Relaxed structures: HfTi4NbN6

One point defect at a time was put into HfTi4NbN6: N vacancy (site 5 of 6); Hf-on-Ti antisite (site 1 of 4). The perfect cell has 48 atoms. Its lattice was held, and the atoms relaxed.

HfTi4NbN6 (P3m1), relaxed in r2SCAN:
{"group": "P3m1", "cell": {"a": 3.049, "c": 14.991}, "sites": [["Hf", "1c", "2/3", "1/3", 0.0025], ["N", "1a", 0, 0, 0.0916], ["N", "1a", 0, 0, 0.5744], ["N", "1b", "1/3", "2/3", 0.415], ["N", "1b", "1/3", "2/3", 0.9131], ["N", "1c", "2/3", "1/3", 0.2536], ["N", "1c", "2/3", "1/3", 0.7527], ["Nb", "1b", "1/3", "2/3", 0.6637], ["Ti", "1a", 0, 0, 0.3335], ["Ti", "1a", 0, 0, 0.8303], ["Ti", "1b", "1/3", "2/3", 0.174], ["Ti", "1c", "2/3", "1/3", 0.4957]]}

A neutral N vacancy (site 5 of 6) in HfTi4NbN6 (P3m1), 48-atom cell, relaxed in r2SCAN:
{"group": "P3m1", "cell": {"a": 6.099, "c": 14.991}, "sites": [["Hf", "1a", 0, 0, 0.9977], ["Hf", "3d", 0.5005, 0.001, 0.9988], ["N", "1a", 0, 0, 0.7467], ["N", "1b", "1/3", "2/3", 0.0882], ["N", "1b", "1/3", "2/3", 0.5847], ["N", "1c", "2/3", "1/3", 0.4224], ["N", "1c", "2/3", "1/3", 0.9088], ["N", "3d", 0.0005, 0.5002, 0.2481], ["N", "3d", 0.0007, 0.5003, 0.7463], ["N", "3d", 0.1667, 0.3334, 0.9093], ["N", "3d", 0.1682, 0.3364, 0.4248], ["N", "3d", 0.3322, 0.1661, 0.088], ["N", "3d", 0.3337, 0.1668, 0.5841], ["Nb", "1b", "1/3", "2/3", 0.3359], ["Nb", "3d", 0.3262, 0.1631, 0.3352], ["Ti", "1a", 0, 0, 0.5015], ["Ti", "1b", "1/3", "2/3", 0.8266], ["Ti", "1c", "2/3", "1/3", 0.1725], ["Ti", "1c", "2/3", "1/3", 0.6672], ["Ti", "3d", 0.0015, 0.5007, 0.5046], ["Ti", "3d", 0.1655, 0.331, 0.6662], ["Ti", "3d", 0.1707, 0.3414, 0.1689], ["Ti", "3d", 0.3322, 0.1661, 0.8258]]}

A neutral N vacancy (site 5 of 6) in HfTi4NbN6 (P3m1), 48-atom cell, relaxed in PBEsol:
{"group": "P3m1", "cell": {"a": 6.058, "c": 14.891}, "sites": [["Hf", "1a", 0, 0, 0.9979], ["Hf", "3d", 0.5004, 0.0009, 0.9986], ["N", "1a", 0, 0, 0.7463], ["N", "1b", "1/3", "2/3", 0.0889], ["N", "1b", "1/3", "2/3", 0.5846], ["N", "1c", "2/3", "1/3", 0.4236], ["N", "1c", "2/3", "1/3", 0.9078], ["N", "3d", 0.0004, 0.5002, 0.746], ["N", "3d", 0.0011, 0.5005, 0.2484], ["N", "3d", 0.1667, 0.3334, 0.9082], ["N", "3d", 0.1675, 0.335, 0.4242], ["N", "3d", 0.3319, 0.1659, 0.0891], ["N", "3d", 0.3336, 0.1668, 0.5841], ["Nb", "1b", "1/3", "2/3", 0.336], ["Nb", "3d", 0.3348, 0.1674, 0.337], ["Ti", "1a", 0, 0, 0.5022], ["Ti", "1b", "1/3", "2/3", 0.8263], ["Ti", "1c", "2/3", "1/3", 0.172], ["Ti", "1c", "2/3", "1/3", 0.6668], ["Ti", "3d", 0.0023, 0.5012, 0.5045], ["Ti", "3d", 0.1655, 0.331, 0.6662], ["Ti", "3d", 0.1718, 0.3436, 0.1681], ["Ti", "3d", 0.3319, 0.1659, 0.8256]]}

A neutral Hf-on-Ti antisite (site 1 of 4) in HfTi4NbN6 (P3m1), 48-atom cell, relaxed in r2SCAN:
{"group": "P3m1", "cell": {"a": 6.099, "c": 14.991}, "sites": [["Hf", "1a", 0, 0, 0.8254], ["Hf", "1c", "2/3", "1/3", 0.999], ["Hf", "3d", 0.1674, 0.3348, 0.9998], ["N", "1a", 0, 0, 0.0883], ["N", "1a", 0, 0, 0.5841], ["N", "1b", "1/3", "2/3", 0.4253], ["N", "1b", "1/3", "2/3", 0.909], ["N", "1c", "2/3", "1/3", 0.2481], ["N", "1c", "2/3", "1/3", 0.7457], ["N", "3d", 0.0003, 0.5001, 0.0885], ["N", "3d", 0.1665, 0.333, 0.2478], ["N", "3d", 0.1694, 0.3387, 0.744], ["N", "3d", 0.3328, 0.1664, 0.4249], ["N", "3d", 0.3368, 0.1684, 0.9108], ["N", "3d", 0.5, 0.0001, 0.5834], ["Nb", "1a", 0, 0, 0.3362], ["Nb", "3d", 0.0015, 0.5008, 0.3362], ["Ti", "1b", "1/3", "2/3", 0.1711], ["Ti", "1b", "1/3", "2/3", 0.6662], ["Ti", "1c", "2/3", "1/3", 0.5028], ["Ti", "3d", 0.167, 0.3341, 0.5038], ["Ti", "3d", 0.333, 0.1665, 0.1707], ["Ti", "3d", 0.34, 0.17, 0.6636], ["Ti", "3d", 0.5012, 0.0024, 0.8262]]}

A neutral Hf-on-Ti antisite (site 1 of 4) in HfTi4NbN6 (P3m1), 48-atom cell, relaxed in PBEsol:
{"group": "P3m1", "cell": {"a": 6.058, "c": 14.891}, "sites": [["Hf", "1a", 0, 0, 0.8254], ["Hf", "1c", "2/3", "1/3", 0.9995], ["Hf", "3d", 0.1673, 0.3347, 0.9997], ["N", "1a", 0, 0, 0.0893], ["N", "1a", 0, 0, 0.584], ["N", "1b", "1/3", "2/3", 0.4247], ["N", "1b", "1/3", "2/3", 0.9081], ["N", "1c", "2/3", "1/3", 0.2486], ["N", "1c", "2/3", "1/3", 0.7454], ["N", "3d", 0.0005, 0.5002, 0.0896], ["N", "3d", 0.1666, 0.3333, 0.2486], ["N", "3d", 0.1699, 0.3397, 0.7435], ["N", "3d", 0.3328, 0.1664, 0.4247], ["N", "3d", 0.3382, 0.1691, 0.9101], ["N", "3d", 0.5001, 0.0002, 0.5832], ["Nb", "1a", 0, 0, 0.3364], ["Nb", "3d", 0.0002, 0.5001, 0.3364], ["Ti", "1b", "1/3", "2/3", 0.1709], ["Ti", "1b", "1/3", "2/3", 0.6653], ["Ti", "1c", "2/3", "1/3", 0.5031], ["Ti", "3d", 0.1669, 0.3337, 0.5038], ["Ti", "3d", 0.333, 0.1665, 0.1707], ["Ti", "3d", 0.339, 0.1695, 0.6635], ["Ti", "3d", 0.5008, 0.0017, 0.8261]]}
